Monoclinic NiSi2P3 from first principles

This crystal was derived from NiSi2P3 (Imm2) by rearranging the Si and Ni atoms into a pattern of space group Cm.

Method
VASP relaxed the cell in r2SCAN, with PBE PAW potentials (Si, P, Ni), a 450 eV cutoff, Gaussian smearing of 0.1 eV. That geometry also served for the hybrid HSE06 (VASP).

Computing times, on virtual CPUs of a shared Intel Xeon server
Method | k-points | One run
r2SCAN (VASP) | 6×5×6 | not given
r2SCAN (GPAW) | 6×5×6 | 7 min on 8 CPUs
r2SCAN+rVV10 (VASP) | 6×5×6 | not given
HSE06 (VASP) | 6×6×6 | not given
PBEsol+DMFT (w2dynamics) | 6×6×6 | not given
One run is the wall time to compute the 12-atom cell from scratch, at fixed geometry with those k-points, plus any analysis of its bands, orbitals and charges, which differs between methods. HSE06 (VASP) takes its exact exchange from every second k-point along each axis. DMFT's k-points and times are for primitive cells, which can have fewer atoms, and one run covers its bands and all the iterations of its loop.

The properties listed below are for a state with no moment on Ni. The formation energy's elemental references include orthorhombic P. HSE06 tends to make a metal's bands too wide and its moments too large, so a GGA is often nearer to measurement. The density of states is a broadened average over interpolated bands, and can be 20% or more from the value at the Fermi level itself.

Structure
The crystal is monoclinic (Cm). Its primitive cell in extended XYZ format, in Å:
12
Lattice="5.1096 3.6061 0.0988 -5.2034 3.7381 0.1024 2.5548 1.6543 5.4793" pbc="T T T"
Si 0.062 7.095 3.835
Si -0.015 3.693 3.741
Si 2.457 5.492 1.95
Si -0.098 3.737 0.149
Ni -2.57 5.494 1.956
Ni -5.125 3.739 0.144
P -1.283 5.609 0.232
P -1.209 1.746 0.08
P 1.272 7.366 1.97
P 1.346 3.5 1.91
P -1.435 5.408 3.788
P 3.888 5.299 3.785

Properties
Property | Method and value
Formation energy (eV/atom) | r2SCAN gives −0.267
Volume per atom (Å³) | r2SCAN gives 17.15
Density of states within 0.4 eV of E_F (states/eV per atom) | r2SCAN gives 0.29, HSE06 gives 0.20

It has no band gap in r2SCAN, and the states at the Fermi level are mainly Ni d and P p. It has none in HSE06 either. The hybrid M06-SX in the program VASP has no result, as it failed a test of convergence. Dynamical mean-field theory (PBEsol+DMFT in w2dynamics; U = 8.5 eV and J = 0.93 eV on Ni d; a static U of 2 eV on P p) describes the paramagnet at 600 K. Such results depend on U and J, and some true Mott insulators stay metals. The paramagnet is a Fermi liquid. It has a mass enhancement of 1.2 and no large unscreened d moment.

Experiment
A sample of this composition has been made, with a cell that fits Imm2 (quoted by Wikipedia (n.d.)).

Stability
At 0 K, the machine-learned potential MACE-MPA-0 finds no imaginary vibration at the zone centre. In r2SCAN another ordering, of space group Cm, lies 54 meV/atom lower.